Relaxed structures from a DFT study of C on Y's site in Y2O3 (Ia-3)

They can include metastable forms and reference structures, such as a clean host or a free molecule. Learned potentials proposed many of the starting structures, and made any amorphous part.

A periodic cell (CO48Y31, charge -3), relaxed in HSE06:
80
Lattice="0 0 -10.6087 0 10.6087 0 10.6087 0 0" pbc="T T T"
Y 0.022 5.341 -10.598
Y 5.309 5.366 -10.574
Y 7.999 7.637 -10.579
Y 5.299 10.598 -10.551
Y 2.702 8.382 -10.528
Y 0.066 0.186 -10.422
O 4.034 1.575 -9.846
O 6.775 3.957 -9.587
O 9.193 9.272 -9.569
O 1.508 6.754 -9.532
O 4.471 8.899 -9.398
O 9.371 1.715 -9.309
O 1.064 3.826 -9.259
O 6.439 6.776 -9.207
O 6.71 1.019 -9.109
O 3.917 4.324 -9.121
O 9.283 6.378 -9.103
O 1.502 9.748 -8.926
Y 5.279 2.594 -8.33
Y 0.062 8.09 -8.194
Y 8.364 0 -7.958
Y 2.291 5.304 -7.959
Y 7.644 5.305 -7.959
C 0.761 10.596 -7.952
Y 0.057 2.52 -7.72
Y 5.278 8.016 -7.588
O 1.499 0.87 -7
O 9.283 4.228 -6.815
O 3.916 6.284 -6.796
O 6.707 9.592 -6.81
O 6.439 3.833 -6.71
O 1.063 6.782 -6.658
O 9.367 8.897 -6.613
O 4.471 1.711 -6.521
O 1.507 3.856 -6.384
O 9.192 1.337 -6.349
O 6.774 6.652 -6.33
O 4.033 9.035 -6.073
Y 0.067 10.421 -5.496
Y 5.298 0.011 -5.367
Y 2.703 2.228 -5.391
Y 7.997 2.971 -5.338
Y 5.31 5.243 -5.343
Y 0.021 5.268 -5.319
Y 2.718 7.575 -5.279
Y 7.884 8.245 -5.242
O 6.853 1.385 -4.255
O 3.786 3.888 -4.276
O 9.137 6.648 -4.236
O 1.504 9.173 -4.239
O 1.036 1.438 -4.007
O 9.572 3.809 -3.938
O 4.318 6.732 -3.893
O 6.355 9.146 -3.87
O 3.911 1.029 -3.799
O 6.699 4.242 -3.828
O 1.386 6.322 -3.795
O 9.263 9.521 -3.819
Y 5.309 2.618 -3.03
Y 0.02 7.969 -2.964
Y 2.274 -0.001 -2.655
Y 7.659 0 -2.655
Y 3.031 5.305 -2.654
Y 8.303 5.305 -2.654
Y 0.018 2.639 -2.343
Y 5.308 7.992 -2.28
O 9.262 1.085 -1.492
O 1.387 4.286 -1.515
O 6.699 6.368 -1.48
O 3.912 9.582 -1.509
O 6.355 1.462 -1.44
O 4.318 3.877 -1.417
O 9.572 6.8 -1.371
O 1.034 9.17 -1.302
O 1.505 1.436 -1.071
O 9.137 3.962 -1.073
O 6.853 9.224 -1.055
O 3.788 6.722 -1.033
Y 7.885 2.364 -0.068
Y 2.718 3.035 -0.029

A periodic cell (CO48Y31, charge +1), relaxed in DD-RSH-CAM:
80
Lattice="0 0 -10.6087 0 10.6087 0 10.6087 0 0" pbc="T T T"
Y 5.323 5.273 -10.581
Y 7.968 7.577 -10.592
O 9.218 9.232 -9.572
O 6.813 3.915 -9.542
O 1.509 6.804 -9.534
O 4.435 8.939 -9.396
O 9.542 1.51 -9.281
O 1.005 3.906 -9.265
O 6.401 6.735 -9.22
O 6.607 1.051 -9.13
O 2.726 1.156 -9.053
O 3.908 4.094 -9.126
O 9.271 6.374 -9.103
O 1.469 9.95 -8.913
C 1.925 0.439 -8.4
Y 10.604 7.915 -8.265
Y 5.369 2.681 -8.163
Y 8.338 0.001 -7.969
Y 2.321 5.297 -7.957
Y 7.621 5.335 -7.948
Y 10.552 2.749 -7.68
Y 5.278 8.004 -7.588
O 1.454 0.832 -7.266
O 9.257 4.269 -6.8
O 3.93 6.272 -6.806
O 6.754 9.578 -6.818
O 6.434 3.85 -6.694
O 1.057 6.748 -6.691
O 9.582 9.117 -6.707
O 4.452 1.686 -6.507
O 9.232 1.386 -6.393
O 1.491 3.837 -6.409
O 6.802 6.693 -6.342
O 4.042 9.032 -6.089
Y 5.304 10.599 -5.362
Y 2.788 2.335 -5.315
Y 7.988 2.986 -5.294
Y 0.033 5.295 -5.296
Y 5.338 5.305 -5.305
Y 2.711 7.58 -5.296
Y 7.957 8.293 -5.317
Y 10.606 10.527 -5.291
O 9.168 6.687 -4.261
O 1.491 9.196 -4.253
O 6.858 1.381 -4.239
O 3.834 3.907 -4.245
O 1.079 1.457 -4.052
O 9.579 3.82 -3.939
O 4.29 6.723 -3.893
O 6.43 9.103 -3.902
O 3.946 1.047 -3.799
O 6.712 4.239 -3.826
O 1.402 6.315 -3.788
O 9.282 9.575 -3.844
Y 5.331 2.62 -2.995
Y 0.035 7.936 -2.996
Y 8.311 5.308 -2.669
Y 2.345 10.598 -2.699
Y 7.624 10.603 -2.697
Y 3.034 5.278 -2.647
Y 0.011 2.661 -2.367
Y 5.345 7.915 -2.348
O 9.245 1.065 -1.533
O 1.388 4.25 -1.466
O 6.697 6.325 -1.47
O 3.976 9.557 -1.521
O 6.353 1.437 -1.374
O 4.24 3.762 -1.351
O 9.558 6.803 -1.387
O 1.082 9.138 -1.331
O 1.49 1.395 -1.132
O 9.146 3.929 -1.074
O 3.836 6.663 -1.045
O 6.851 9.2 -1.039
Y 10.554 0.045 -0.124
Y 7.926 2.332 -0.024
Y 2.539 3.025 -0.022
Y 0.003 5.355 -0.034
Y 2.786 8.289 -0.024
Y 5.435 10.425 -0.017

A periodic cell (CO48Y31, net moment 1 μB), relaxed in DD-RSH-CAM:
80
Lattice="0 0 -10.6087 0 10.6087 0 10.6087 0 0" pbc="T T T"
Y 5.342 5.278 -10.603
Y 7.983 7.61 -10.608
O 6.832 3.924 -9.565
O 9.244 9.244 -9.57
O 1.523 6.816 -9.538
O 4.429 8.988 -9.392
O 9.524 1.522 -9.268
O 1.01 3.966 -9.272
O 6.413 6.753 -9.229
O 6.679 1.038 -9.141
O 3.915 4.144 -9.133
O 9.27 6.37 -9.129
O 1.773 1.305 -8.995
O 1.379 9.789 -8.706
C 1.564 0.344 -8.219
Y 5.378 2.659 -8.247
Y 10.593 7.896 -8.244
Y 8.351 0 -7.976
Y 2.331 5.304 -7.974
Y 7.636 5.329 -7.968
Y 0.004 2.733 -7.722
Y 5.289 8.019 -7.601
O 1.394 0.595 -6.984
O 9.291 4.263 -6.834
O 3.94 6.291 -6.815
O 6.764 9.575 -6.828
O 6.445 3.84 -6.719
O 1.069 6.736 -6.683
O 9.573 9.099 -6.681
O 4.423 1.658 -6.591
O 9.242 1.387 -6.397
O 1.52 3.812 -6.423
O 6.816 6.689 -6.357
O 4.068 9.028 -6.076
Y 5.327 0.002 -5.385
Y 2.807 2.314 -5.325
Y 8.006 2.987 -5.325
Y 0.048 5.285 -5.305
Y 5.347 5.295 -5.332
Y 2.722 7.589 -5.295
Y 7.963 8.283 -5.314
Y 10.591 10.529 -5.247
O 6.88 1.382 -4.265
O 3.851 3.9 -4.269
O 9.187 6.678 -4.268
O 1.502 9.195 -4.222
O 1.097 1.462 -4.05
O 9.592 3.816 -3.957
O 4.309 6.719 -3.908
O 6.439 9.12 -3.917
O 3.978 1.05 -3.821
O 6.726 4.244 -3.845
O 1.413 6.315 -3.794
O 9.282 9.538 -3.808
Y 5.356 2.624 -2.991
Y 0.051 7.938 -2.98
Y 3.058 5.274 -2.655
Y 8.327 5.306 -2.678
Y 2.384 10.607 -2.685
Y 7.649 10.604 -2.682
Y 0.045 2.669 -2.378
Y 5.37 7.934 -2.357
O 3.995 9.524 -1.554
O 9.301 1.06 -1.515
O 1.422 4.248 -1.479
O 6.72 6.334 -1.483
O 6.44 1.458 -1.419
O 4.283 3.825 -1.395
O 9.57 6.811 -1.398
O 1.116 9.162 -1.296
O 1.509 1.418 -1.193
O 9.175 3.936 -1.091
O 3.853 6.67 -1.051
O 6.858 9.217 -1.064
Y 0.038 0.117 -0.068
Y 7.958 2.333 -0.037
Y 2.605 2.978 -0.014
Y 0.033 5.362 -0.048
Y 2.816 8.281 -0.031
Y 5.401 10.516 -0.021

A periodic cell (CO48Y31, charge -1), relaxed in DD-RSH-CAM:
80
Lattice="0 0 -10.6087 0 10.6087 0 10.6087 0 0" pbc="T T T"
Y 0.023 0.14 -10.605
Y 5.316 5.314 -10.583
Y 7.963 7.618 -10.595
Y 5.296 10.578 -10.552
O 4.052 1.559 -9.866
O 6.777 3.913 -9.577
O 1.485 6.78 -9.53
O 9.224 9.241 -9.54
O 4.403 8.909 -9.378
O 9.441 1.559 -9.258
O 1.026 3.878 -9.257
O 6.416 6.753 -9.211
O 6.706 1.01 -9.111
O 3.9 4.293 -9.131
O 9.254 6.341 -9.117
O 1.381 9.741 -8.695
C 1.318 0.373 -8.354
Y 5.257 2.581 -8.335
Y 10.568 7.881 -8.236
Y 2.307 5.295 -7.963
Y 7.597 5.289 -7.964
Y 8.315 10.606 -7.966
Y 10.597 2.669 -7.716
Y 5.265 8.007 -7.584
O 1.321 0.649 -7.095
O 9.27 4.238 -6.824
O 3.906 6.297 -6.787
O 6.736 9.57 -6.803
O 6.416 3.836 -6.707
O 1.037 6.727 -6.668
O 9.555 9.081 -6.66
O 4.4 1.669 -6.544
O 9.212 1.364 -6.374
O 1.498 3.803 -6.404
O 6.797 6.678 -6.342
O 4.056 9.024 -6.049
Y 5.3 0.006 -5.363
Y 2.784 2.318 -5.304
Y 7.968 2.979 -5.332
Y 0.022 5.266 -5.297
Y 5.324 5.279 -5.337
Y 2.704 7.585 -5.282
Y 7.938 8.281 -5.301
Y 10.583 10.52 -5.252
O 6.853 1.379 -4.25
O 3.824 3.902 -4.258
O 9.159 6.672 -4.25
O 1.48 9.192 -4.21
O 1.07 1.456 -4.029
O 9.567 3.807 -3.942
O 4.295 6.726 -3.897
O 6.416 9.12 -3.901
O 3.943 1.053 -3.785
O 6.71 4.245 -3.835
O 1.388 6.321 -3.796
O 9.264 9.538 -3.805
Y 5.346 2.629 -2.989
Y 0.029 7.937 -2.963
Y 8.309 5.3 -2.66
Y 2.334 10.599 -2.657
Y 3.036 5.293 -2.65
Y 7.622 10.599 -2.647
Y 0.019 2.662 -2.345
Y 5.34 7.961 -2.322
O 9.274 1.057 -1.489
O 1.383 4.268 -1.515
O 6.708 6.351 -1.479
O 3.937 9.536 -1.529
O 6.398 1.457 -1.415
O 4.291 3.858 -1.41
O 9.563 6.792 -1.378
O 1.067 9.163 -1.28
O 1.492 1.413 -1.131
O 9.146 3.928 -1.074
O 3.817 6.689 -1.051
O 6.844 9.208 -1.06
Y 7.908 2.321 -0.025
Y 2.688 2.989 -0.011
Y 0.018 5.32 -0.029
Y 2.772 8.28 -0.005

A periodic cell (CO48Y31, charge -2, net moment 1 μB), relaxed in DD-RSH-CAM:
80
Lattice="0 0 -10.6087 0 10.6087 0 10.6087 0 0" pbc="T T T"
Y 5.302 5.334 -10.581
Y 7.969 7.622 -10.594
Y 2.748 8.322 -10.564
Y 5.303 10.58 -10.555
Y 0.041 0.178 -10.485
O 4.073 1.577 -9.888
O 6.761 3.931 -9.587
O 1.49 6.762 -9.537
O 9.192 9.251 -9.543
O 4.446 8.899 -9.385
O 9.359 1.67 -9.298
O 1.036 3.871 -9.263
O 6.428 6.751 -9.212
O 6.698 1.009 -9.116
O 3.9 4.299 -9.131
O 9.261 6.353 -9.127
O 1.408 9.686 -8.727
C 1.114 0.357 -8.292
Y 5.267 2.581 -8.343
Y 10.596 7.927 -8.245
Y 8.338 0.02 -7.975
Y 2.298 5.286 -7.963
Y 7.62 5.28 -7.968
Y 0.036 2.556 -7.744
Y 5.282 8.003 -7.584
O 1.396 0.668 -6.969
O 9.275 4.23 -6.818
O 3.909 6.291 -6.793
O 6.754 9.571 -6.807
O 6.424 3.84 -6.714
O 1.044 6.729 -6.671
O 9.556 9.067 -6.65
O 4.447 1.674 -6.539
O 9.2 1.357 -6.365
O 1.511 3.8 -6.408
O 6.804 6.67 -6.342
O 4.084 9.005 -6.037
Y 5.317 0.001 -5.364
Y 2.76 2.254 -5.357
Y 7.982 2.98 -5.344
Y 0.028 5.247 -5.316
Y 5.316 5.264 -5.345
Y 2.705 7.583 -5.288
Y 7.95 8.281 -5.3
Y 0.003 10.525 -5.281
O 6.858 1.379 -4.252
O 3.811 3.882 -4.278
O 9.164 6.666 -4.255
O 1.492 9.185 -4.2
O 1.059 1.451 -4.004
O 9.566 3.805 -3.941
O 4.297 6.719 -3.897
O 6.419 9.115 -3.898
O 3.931 1.031 -3.8
O 6.705 4.243 -3.84
O 1.392 6.321 -3.802
O 9.268 9.528 -3.804
Y 5.325 2.619 -3.015
Y 0.035 7.945 -2.958
Y 3.033 5.289 -2.657
Y 8.307 5.308 -2.671
Y 2.313 10.6 -2.634
Y 7.637 10.598 -2.645
Y 0.013 2.65 -2.333
Y 5.325 7.969 -2.314
O 9.265 1.071 -1.484
O 1.383 4.272 -1.514
O 6.699 6.355 -1.484
O 3.927 9.546 -1.515
O 6.374 1.445 -1.44
O 4.297 3.866 -1.421
O 9.562 6.794 -1.382
O 1.062 9.172 -1.269
O 1.492 1.425 -1.11
O 9.134 3.948 -1.089
O 6.842 9.206 -1.067
O 3.802 6.705 -1.046
Y 7.88 2.35 -0.061
Y 2.688 2.994 -0.01
Y 0.016 5.318 -0.021

A periodic cell (CO48Y31, charge -3), relaxed in DD-RSH-CAM:
80
Lattice="0 0 -10.6087 0 10.6087 0 10.6087 0 0" pbc="T T T"
Y 0.02 5.34 -10.597
Y 5.308 5.368 -10.571
Y 7.996 7.632 -10.576
Y 5.303 10.596 -10.556
Y 2.708 8.378 -10.534
Y 0.063 0.184 -10.424
O 4.06 1.592 -9.864
O 6.769 3.953 -9.584
O 9.195 9.268 -9.562
O 1.507 6.758 -9.534
O 4.462 8.906 -9.389
O 9.369 1.711 -9.309
O 1.066 3.834 -9.257
O 6.441 6.767 -9.202
O 6.709 1.019 -9.113
O 3.91 4.321 -9.128
O 9.279 6.379 -9.113
O 1.479 9.747 -8.926
Y 5.283 2.595 -8.334
Y 0.062 8.088 -8.195
Y 8.364 -0.001 -7.959
Y 2.288 5.304 -7.959
Y 7.646 5.305 -7.959
C 0.745 10.598 -7.953
Y 0.057 2.523 -7.719
Y 5.282 8.014 -7.584
O 1.476 0.871 -6.999
O 9.28 4.23 -6.804
O 3.91 6.288 -6.79
O 6.707 9.591 -6.806
O 6.441 3.843 -6.715
O 1.064 6.775 -6.66
O 9.364 8.9 -6.612
O 4.461 1.704 -6.529
O 9.194 1.339 -6.356
O 1.507 3.852 -6.384
O 6.768 6.657 -6.334
O 4.057 9.018 -6.054
Y 0.066 10.421 -5.495
Y 5.303 0.013 -5.364
Y 2.707 2.232 -5.384
Y 7.996 2.976 -5.342
Y 5.307 5.243 -5.346
Y 0.023 5.268 -5.318
Y 2.717 7.57 -5.276
Y 7.886 8.249 -5.244
O 6.848 1.39 -4.252
O 3.797 3.885 -4.272
O 9.141 6.649 -4.232
O 1.5 9.171 -4.237
O 1.043 1.435 -4.003
O 9.571 3.811 -3.935
O 4.314 6.723 -3.888
O 6.363 9.152 -3.867
O 3.909 1.03 -3.806
O 6.705 4.239 -3.835
O 1.392 6.325 -3.798
O 9.259 9.52 -3.824
Y 5.309 2.616 -3.03
Y 0.017 7.972 -2.974
Y 2.269 0.002 -2.654
Y 7.654 0 -2.654
Y 3.035 5.303 -2.655
Y 8.312 5.304 -2.655
Y 0.019 2.638 -2.335
Y 5.31 7.993 -2.278
O 9.258 1.089 -1.487
O 1.392 4.286 -1.509
O 6.705 6.369 -1.474
O 3.908 9.579 -1.504
O 6.363 1.458 -1.443
O 4.315 3.887 -1.42
O 9.571 6.797 -1.374
O 1.044 9.172 -1.308
O 1.498 1.439 -1.069
O 9.142 3.959 -1.078
O 6.848 9.219 -1.057
O 3.796 6.725 -1.038
Y 7.886 2.36 -0.065
Y 2.718 3.038 -0.033

A periodic cell (CO48Y31, charge -2, atomic moments summing to 0.6 μB), relaxed in r2SCAN:
80
Lattice="0 0 -10.6087 0 10.6087 0 10.6087 0 0" pbc="T T T"
Y 5.314 5.348 -10.568
Y 0.028 5.362 -10.6
Y 7.984 7.636 -10.568
Y 5.316 -0.001 -10.546
Y 2.744 8.367 -10.545
O 4.045 1.573 -9.841
O 6.813 3.949 -9.578
O 9.204 9.256 -9.557
O 1.516 6.796 -9.512
O 4.453 8.936 -9.375
O 9.565 1.549 -9.263
O 1.039 3.865 -9.246
O 6.417 6.786 -9.199
O 6.756 1.038 -9.1
O 3.919 4.317 -9.108
O 9.285 6.377 -9.081
O 1.45 9.94 -8.957
Y 5.283 2.606 -8.323
Y 0.047 8.05 -8.174
Y 2.3 5.319 -7.95
Y 7.627 5.33 -7.946
Y 8.339 10.589 -7.937
Y 10.6 2.679 -7.667
Y 5.263 8.029 -7.576
C 1.155 10.249 -7.623
O 1.457 0.932 -7.188
O 9.265 4.263 -6.797
O 3.907 6.309 -6.792
O 6.7 9.599 -6.802
O 6.421 3.845 -6.701
O 1.033 6.744 -6.648
O 9.37 8.927 -6.616
O 4.452 1.713 -6.527
O 9.196 1.353 -6.357
O 1.495 3.852 -6.372
O 6.767 6.669 -6.321
O 4.032 9.067 -6.061
Y 5.301 0.031 -5.36
Y 2.732 2.273 -5.362
Y 0.05 10.43 -5.43
Y 7.97 2.979 -5.322
Y 0.017 5.288 -5.282
Y 5.296 5.271 -5.331
Y 2.681 7.623 -5.301
Y 7.877 8.25 -5.237
O 3.784 3.905 -4.264
O 6.848 1.398 -4.245
O 9.125 6.656 -4.22
O 1.499 9.187 -4.194
O 1.045 1.442 -4.04
O 9.558 3.806 -3.927
O 4.299 6.758 -3.893
O 6.357 9.158 -3.869
O 3.929 1.055 -3.781
O 6.69 4.259 -3.813
O 1.375 6.334 -3.78
O 9.267 9.545 -3.814
Y 5.319 2.641 -2.987
Y 0.01 7.958 -2.96
Y 2.318 0.007 -2.668
Y 7.641 0.01 -2.661
Y 3.026 5.319 -2.647
Y 8.294 5.299 -2.632
Y 0.036 2.663 -2.358
Y 5.318 7.987 -2.292
O 9.269 1.079 -1.51
O 1.384 4.292 -1.511
O 6.696 6.362 -1.472
O 3.936 9.587 -1.51
O 6.406 1.504 -1.399
O 4.301 3.877 -1.397
O 9.563 6.81 -1.358
O 1.047 9.146 -1.294
O 1.503 1.42 -1.099
O 9.157 3.946 -1.042
O 3.795 6.723 -1.018
O 6.867 9.236 -1.045
Y 0.005 0.086 -0.024
Y 7.95 2.338 -0.007
Y 2.698 3.017 -0.009
